Relaxed structures: CsCdCoH6

In CsCdCoH6 at 3 GPa, every Cd atom was replaced by Zn or Hg. Each began in the structure of CsCdCoH6, and the atoms and the lattice relaxed at 3 GPa within its symmetry.

CsCdCoH6 (P312), at 3 GPa, relaxed in vdW-DF3-opt1 (Quantum ESPRESSO):
{"group": "P312", "cell": {"a": 4.62, "c": 5.983}, "sites": [["Cd", "1f", "2/3", "1/3", 0.5], ["Co", "1d", "1/3", "2/3", 0.5], ["Cs", "1a", 0, 0, 0], ["H", "6l", 0.0841, 0.4075, 0.3375]]}

CsZnCoH6 (P312), at 3 GPa, relaxed in HSE06 (VASP):
{"group": "P312", "cell": {"a": 4.414, "c": 6.147}, "sites": [["Co", "1d", "1/3", "2/3", 0.5], ["Cs", "1a", 0, 0, 0], ["H", "6l", 0.0537, 0.4003, 0.3475], ["Zn", "1f", "2/3", "1/3", 0.5]]}

CsZnCoH6 (P312), at 3 GPa, relaxed in PBEsol (GPAW):
{"group": "P312", "cell": {"a": 4.339, "c": 6.105}, "sites": [["Co", "1d", "1/3", "2/3", 0.5], ["Cs", "1a", 0, 0, 0], ["H", "6l", 0.0535, 0.3904, 0.3466], ["Zn", "1f", "2/3", "1/3", 0.5]]}

CsZnCoH6 (P312), at 3 GPa, relaxed in r2SCAN (VASP):
{"group": "P312", "cell": {"a": 4.374, "c": 6.181}, "sites": [["Co", "1d", "1/3", "2/3", 0.5], ["Cs", "1a", 0, 0, 0], ["H", "6l", 0.051, 0.3965, 0.3492], ["Zn", "1f", "2/3", "1/3", 0.5]]}

CsZnCoH6 (P312), at 3 GPa, relaxed in vdW-DF3-opt1 (Quantum ESPRESSO):
{"group": "P312", "cell": {"a": 4.339, "c": 6.08}, "sites": [["Co", "1d", "1/3", "2/3", 0.5], ["Cs", "1a", 0, 0, 0], ["H", "6l", 0.053, 0.3931, 0.3452], ["Zn", "1f", "2/3", "1/3", 0.5]]}

CsHgCoH6 (P312), at 3 GPa, relaxed in HSE06 (VASP):
{"group": "P312", "cell": {"a": 4.708, "c": 6.009}, "sites": [["Co", "1d", "1/3", "2/3", 0.5], ["Cs", "1a", 0, 0, 0], ["H", "6l", 0.0806, 0.4187, 0.3378], ["Hg", "1f", "2/3", "1/3", 0.5]]}

CsHgCoH6 (P312), at 3 GPa, relaxed in PBEsol (GPAW):
{"group": "P312", "cell": {"a": 4.638, "c": 5.977}, "sites": [["Co", "1d", "1/3", "2/3", 0.5], ["Cs", "1a", 0, 0, 0], ["H", "6l", 0.088, 0.406, 0.337], ["Hg", "1f", "2/3", "1/3", 0.5]]}

CsHgCoH6 (P312), at 3 GPa, relaxed in r2SCAN (VASP):
{"group": "P312", "cell": {"a": 4.679, "c": 6.05}, "sites": [["Co", "1d", "1/3", "2/3", 0.5], ["Cs", "1a", 0, 0, 0], ["H", "6l", 0.0845, 0.4117, 0.3401], ["Hg", "1f", "2/3", "1/3", 0.5]]}

CsHgCoH6 (P312), at 3 GPa, relaxed in vdW-DF3-opt1 (Quantum ESPRESSO):
{"group": "P312", "cell": {"a": 4.646, "c": 5.948}, "sites": [["Co", "1d", "1/3", "2/3", 0.5], ["Cs", "1a", 0, 0, 0], ["H", "6l", 0.0902, 0.4075, 0.3358], ["Hg", "1f", "2/3", "1/3", 0.5]]}
